Trigonal Ta3Nb3Al2Ge4 from first principles

Ta3Nb3Al2Ge4 was built from Ta3Nb3Al2C4 (P-3m1; itself made from Ta3AlC2 by substitution) by replacing C by Ge.

Method
We optimised the atoms and lattice with plane-wave PBEsol in VASP, keeping the symmetry. For comparison we relaxed it with the machine-learned potential MACE-MPA-0.

Computing times, on virtual CPUs of a shared Intel Xeon server
Method | k-points | One run
PBEsol (VASP) | 12×12×2 | 2.7 min on 4 CPUs
MACE-MPA-0 | n/a | under 1 s on 1 CPU
One run is the wall time to compute the 12-atom cell from scratch, at fixed geometry with those k-points, plus any analysis of its bands, orbitals and charges, which differs between methods.

The density of states is a broadened average over interpolated bands, and can be 20% or more from the value at the Fermi level itself.

Properties
Method | Formation energy (eV/atom) | Volume per atom (Å³) | Bulk modulus (GPa) | Density of states within 0.4 eV of E_F (states/eV per atom)
PBEsol | 0.010 | 17.73 | n/a | 0.51
MACE-MPA-0 | 0.020 | 18.20 | 148 | n/a

It has no band gap in PBEsol, and the states at the Fermi level are mainly Nb d and Ta d.

Stability
At 0 K, MACE-MPA-0 finds it unstable, with imaginary vibration in a supercell of 48 atoms (down to 43i cm⁻¹).

Structure
Trigonal, P-3m1 (No. 164), with a = 3.483 Å, c = 20.253 Å
Ge 2d (2/3, 1/3, 0.4206), 2d (2/3, 1/3, 0.0791)
Al 2c (0, 0, 0.2501)
Nb 2d (1/3, 2/3, 0.3439), 1a (0, 0, 0)
Ta 2d (1/3, 2/3, 0.1562), 1b (0, 0, 1/2)